Relaxed structures: PtSi4

A uniaxial stress strained PtSi4 along [100]. Positive strain is tensile. The atoms and the rest of the lattice relaxed, so that the only stress is the imposed one.

PtSi4 (P4/nbm), -1.5% uniaxial strain along [100], relaxed in PBE (VASP):
{"group": "Pban", "origin": 2, "cell": {"a": 5.663, "b": 5.785, "c": 4.639}, "sites": [["Pt", "2a", 0.25, 0.25, 0], ["Si", "8m", 0.0925, 0.59, 0.7246]]}

PtSi4 (P4/nbm), -3% uniaxial strain along [100], relaxed in PBE (VASP):
{"group": "Pban", "origin": 2, "cell": {"a": 5.577, "b": 5.809, "c": 4.678}, "sites": [["Pt", "2a", 0.25, 0.25, 0], ["Si", "8m", 0.0934, 0.5883, 0.7223]]}

PtSi4 (P4/nbm), -4.5% uniaxial strain along [100], relaxed in PBE (VASP):
{"group": "Pban", "origin": 2, "cell": {"a": 5.491, "b": 5.716, "c": 4.852}, "sites": [["Pt", "2a", 0.25, 0.25, 0], ["Si", "8m", 0.0906, 0.5851, 0.7143]]}

PtSi4 (P4/nbm), -4.5% uniaxial strain along [100], other dimensions held, relaxed in PBE (VASP):
{"group": "Pban", "origin": 2, "cell": {"a": 5.491, "b": 5.75, "c": 4.619}, "sites": [["Pt", "2a", 0.25, 0.25, 0], ["Si", "8m", 0.0943, 0.5884, 0.7207]]}
